Crystal record: AuAgSn2 (Pmma)

This crystal was modelled from AuCuSn2 (Pmma; itself made from SnCu by substitution) by replacing Cu by Ag.

Structure relaxed by PBEsol in the program GPAW. Relaxed separately: the machine-learned potential PET-OMat-S.

Computing times, on virtual CPUs of a shared server
Method | k-points | One run
PBEsol (GPAW) | 7×8×5 | 2.8 min on 8 CPUs
r2SCAN (VASP) | 7×8×5 | not given
PET-OMat-S | n/a | under 1 s on 1 CPU
One run is the wall time to compute the 8-atom cell from scratch, at fixed geometry with those k-points, plus any analysis of its bands, orbitals and charges, which differs between methods.

The density of states is a broadened average over interpolated bands, and can be 20% or more from the value at the Fermi level itself.

Property | PBEsol | PET-OMat-S
Formation energy (eV/atom) | −0.116 | −0.094
Volume per atom (Å³) | 22.48 | 24.05
Bulk modulus (GPa) | n/a | 66
Density of states at E_F (states/eV per atom) | 0.34 | n/a

It has no band gap in PBEsol.

At 0 K, PET-OMat-S finds no imaginary vibration in a supercell of 32 atoms.

data_AuAgSn2
_symmetry_space_group_name_H-M 'Pmma'
_symmetry_Int_Tables_number 51
_cell_length_a 5.555
_cell_length_b 4.389
_cell_length_c 7.378
_cell_angle_alpha 90
_cell_angle_beta 90
_cell_angle_gamma 90
loop_
_atom_site_label
_atom_site_fract_x
_atom_site_fract_y
_atom_site_fract_z
Ag1 0 0.5 0.5
Sn1 0.25 0 0.6614
Sn2 0.25 0.5 0.1608
Au1 0 0 0